Computed properties of Zr7TaC4N4 (Pm)

The starting structure is that of ZrN (P6_3/mmc), with 1/2 of the N replaced by C and 1/8 of the Zr replaced by Ta in one ordered arrangement.

The geometry is from r2SCAN (our DFT code, 500 eV cutoff) under symmetry constraints. Values from PBEsol (our DFT code), the machine-learned potential MACE-MPA-0 and the hybrid HSE06 (our DFT code) follow a separate relaxation.

Computing times, on virtual CPUs of a shared AMD EPYC server
Method | k-points | One run
r2SCAN (our DFT code) | 4×10×4 | 3 min on 1 CPU
r2SCAN (VASP) | 4×10×4 | not given
PBEsol (our DFT code) | 4×10×4 | 88 s on 1 CPU
r2SCAN+SOC (our DFT code) | 4×10×4 | 1.9 min on 6 CPUs
HSE06 (our DFT code) | 4×10×4 | 2.2 min on 6 CPUs
HISS (our DFT code) | 4×10×4 | 2.7 min on 6 CPUs
MACE-MPA-0 | n/a | under 1 s on 1 CPU
One run is the wall time to compute the 16-atom cell from scratch, at fixed geometry with those k-points, plus any analysis of its bands, orbitals and charges, which differs between methods.

The formation energy's elemental references include diamond-cubic C. HSE06 tends to make a metal's bands too wide and its moments too large, so a GGA is often nearer to measurement. The density of states is a broadened average over interpolated bands, and can be 20% or more from the value at the Fermi level itself. The k-mesh alone can make changes of about 3% in the density of states, so its trend here is hardly resolved.

The crystal is monoclinic (Pm). Its primitive cell in extended XYZ format, in Å:
16
Lattice="7.7972 0 -0.0144 0 3.2136 0 -0.0569 0 7.8641" pbc="T T T"
C 5.804 0 5.904
C 3.856 0 3.942
C 1.901 0 1.961
C 5.948 1.607 1.935
N 7.791 0 0.027
N 1.856 1.607 5.926
N -0.02 1.607 3.892
N 3.831 1.607 7.846
Zr 6.109 1.607 7.495
Zr 5.496 1.607 4.229
Zr 0.249 0 5.546
Zr 2.233 1.607 3.613
Zr 1.633 1.607 0.372
Zr 4.259 0 1.658
Zr 3.508 0 6.233
Ta 7.468 0 2.216

Method | Formation energy (eV/atom) | Bulk modulus (GPa) | Density of states within 0.4 eV of E_F (states/eV per atom) | Shear modulus (GPa)
r2SCAN | −1.322 | n/a | 0.29 | n/a
PBEsol | −1.269 | 256 | 0.32 | 153
MACE-MPA-0 | −1.196 | 237 | n/a | 139
HSE06 | −1.258 | n/a | 0.24 | n/a

At 0 K, PBEsol finds no imaginary vibration at the zone centre.